V2NiPd5 (I4/mmm)

This crystal was built from VPd3 (Pm-3m) by replacing 16.7% of the Pd by Ni in an ordered pattern.

The geometry is from r2SCAN (500 eV cutoff) under symmetry constraints. Values from PBEsol and the machine-learned potential PET-OMat-S follow a separate relaxation.

Computing times, on virtual CPUs of a shared AMD EPYC server
Method | k-points | One run
r2SCAN | 9×9×9 | 2.9 min on 1 CPU
PBEsol | 9×9×9 | 1.7 min on 1 CPU
r2SCAN+rVV10 | 9×9×9 | 2.2 min on 1 CPU
PET-OMat-S | n/a | under 1 s on 1 CPU
PBEsol+DMFT (w2dynamics) | 10×10×10 | not given
One run is the wall time to compute the 8-atom cell from scratch, at fixed geometry with those k-points, plus any analysis of its bands, orbitals and charges, which differs between methods. DMFT's k-points and times are for primitive cells, which can have fewer atoms, and one run covers its bands and all the iterations of its loop.

r2SCAN tends to overstate a metal's moments. The density of states is a broadened average over interpolated bands, and can be 20% or more from the value at the Fermi level itself. Bulk V2NiPd5 was computed with parallel spins. At its relaxed geometry under PBEsol, the lower of two antiparallel starts ends within 15 meV per magnetic atom, so the true order is left open. That test may not hold for r2SCAN, which finds much larger moments.

Property | Method and value
Formation energy (eV/atom) | PBEsol gives −0.203, PET-OMat-S gives −0.201
Spin moment per atom (μB) | PBEsol gives 0.29
Volume per atom (Å³) | PBEsol gives 13.65, PET-OMat-S gives 14.25
Bulk modulus (GPa) | PBEsol gives 213, PET-OMat-S gives 179
Density of states within 0.4 eV of E_F (states/eV per atom) | PBEsol gives 1.02
Shear modulus (GPa) | PBEsol gives 99, PET-OMat-S gives 83

The hybrid HSE06 in a DFT program has no result, as its electronic state failed the program's own checks. Dynamical mean-field theory (PBEsol+DMFT in w2dynamics; U = 8.5 eV and J = 0.93 eV on Ni d; U = 5.1 eV and J = 0.7 eV on Pd d; U = 4.9 eV and J = 0.64 eV on V d) describes the paramagnet at 600 K. Such results depend on U and J. The paramagnet is a metal whose quasiparticles are damped, so its mass enhancement is rough. It has a mass enhancement of 2.5 and unscreened d moments of up to 1.7 μB.

At 0 K, r2SCAN finds no imaginary vibration at the zone centre. Its r2SCAN energy of mixing from VPd3 and VNi3 in the Pm-3m structure is +27 meV/atom.

The crystal is tetragonal (I4/mmm). Its primitive cell in POSCAR format:
V2NiPd5
1.0
3.787 0 -3.856
-3.787 -3.856 0
0 3.856 -3.856
V Ni Pd
2 1 5
Direct
0 0 0
0.5 0.5 0.5
0.5 0.5 0
0 0 0.5
0 0.5 0.5
0.5 0 0
0 0.5 0
0.5 0 0.5